Relaxed structures: Al2O3

Films of Al2O3 with (001) faces were cut to different thicknesses. Each has the bulk's composition, and bare surfaces. The in-plane lattice was held at the bulk's, and all atoms relaxed.

Al2O3 (C2/m), relaxed in LDA (Quantum ESPRESSO):
{"group": "C2/m", "cell": {"a": 11.717, "b": 2.898, "c": 5.597, "beta": 104.08}, "sites": [["Al", "4i", 0.0912, 0, 0.7964], ["Al", "4i", 0.1582, 0.5, 0.3177], ["O", "4i", 0.0048, 0.5, 0.7434], ["O", "4i", 0.1623, 0, 0.11], ["O", "4i", 0.1731, 0, 0.5651]]}

The (001) surface of Al2O3 (C2/m), 5.4 Å film, relaxed in LDA (Quantum ESPRESSO):
10
Lattice="2.8981 0 0 -1.449 5.8586 0 0 0 17.7255" pbc="T T F"
O 0 1.52 6.739
O 0 4.73 6.983
Al 1.449 5.763 7.286
Al 0 2.984 7.61
O 1.449 3.076 8.632
O 0 0.052 9.094
Al 1.449 0.144 10.115
Al 1.449 3.224 10.439
O 0 4.257 10.742
O 1.449 1.609 10.987

The (001) surface of Al2O3 (C2/m), 10.9 Å film, relaxed in LDA (Quantum ESPRESSO):
20
Lattice="2.8981 0 0 -1.449 5.8586 0 0 0 23.1565" pbc="T T F"
O 0 1.421 6.658
O 0 4.731 7.173
Al 0 2.912 7.468
Al 1.449 5.788 7.496
O 1.449 2.857 8.468
O 0 0.272 9.307
Al 1.449 3.224 10.151
O 0 4.148 10.352
Al 1.449 0.12 10.462
O 1.449 1.84 11.238
O 1.449 5.782 11.918
Al 0 1.643 12.695
O 0 3.474 12.804
Al 1.449 4.398 13.005
O 1.449 1.492 13.85
O 1.449 4.765 14.689
Al 1.449 1.834 15.661
Al 0 4.71 15.689
O 0 2.891 15.983
O 1.449 0.343 16.498

The (001) surface of Al2O3 (C2/m), 16.3 Å film, relaxed in LDA (Quantum ESPRESSO):
30
Lattice="2.8981 0 0 -1.449 5.8586 0 0 0 28.5875" pbc="T T F"
O 0 1.419 6.669
O 0 4.733 7.179
Al 0 2.914 7.469
Al 1.449 5.787 7.509
O 1.449 2.864 8.469
O 0 0.255 9.323
Al 1.449 3.242 10.148
O 0 4.133 10.377
Al 1.449 0.093 10.488
O 1.449 1.854 11.227
O 1.449 5.767 11.912
Al 0 1.672 12.599
O 0 3.515 12.909
Al 1.449 4.484 13.164
O 1.449 1.361 13.719
O 1.449 4.897 14.869
Al 1.449 1.774 15.423
O 0 2.742 15.679
Al 0 4.585 15.988
O 1.449 0.49 16.675
O 1.449 4.404 17.36
Al 0 0.306 18.1
O 0 2.124 18.21
Al 1.449 3.015 18.439
O 1.449 0.143 19.265
O 1.449 3.393 20.118
Al 1.449 0.47 21.079
Al 0 3.343 21.118
O 0 1.524 21.409
O 0 4.838 21.918

The (001) surface of Al2O3 (C2/m), 21.7 Å film, relaxed in LDA (Quantum ESPRESSO):
40
Lattice="2.8981 0 0 -1.449 5.8586 0 0 0 34.0185" pbc="T T F"
O 0 1.413 6.669
O 0 4.728 7.177
Al 0 2.909 7.468
Al 1.449 5.781 7.509
O 1.449 2.86 8.467
O 0 0.247 9.324
Al 1.449 3.235 10.147
O 0 4.125 10.379
Al 1.449 0.084 10.489
O 1.449 1.847 11.225
O 1.449 5.76 11.915
Al 0 1.668 12.595
O 0 3.511 12.914
Al 1.449 4.48 13.174
O 1.449 1.356 13.713
O 1.449 4.88 14.883
Al 1.449 1.783 15.411
O 0 2.724 15.691
Al 0 4.552 16.011
O 1.449 0.505 16.661
O 1.449 4.387 17.358
Al 0 0.34 18.007
O 0 2.168 18.327
Al 1.449 3.109 18.608
O 1.449 0.012 19.136
O 1.449 3.537 20.305
Al 1.449 0.412 20.844
O 0 1.382 21.105
Al 0 3.225 21.424
O 0 4.991 22.104
O 1.449 3.046 22.793
Al 1.449 4.808 23.529
O 0 0.768 23.639
Al 1.449 1.658 23.872
O 0 4.645 24.694
O 1.449 2.032 25.551
Al 0 4.97 26.509
Al 0 1.983 26.551
O 0 0.165 26.841
O 0 3.479 27.349
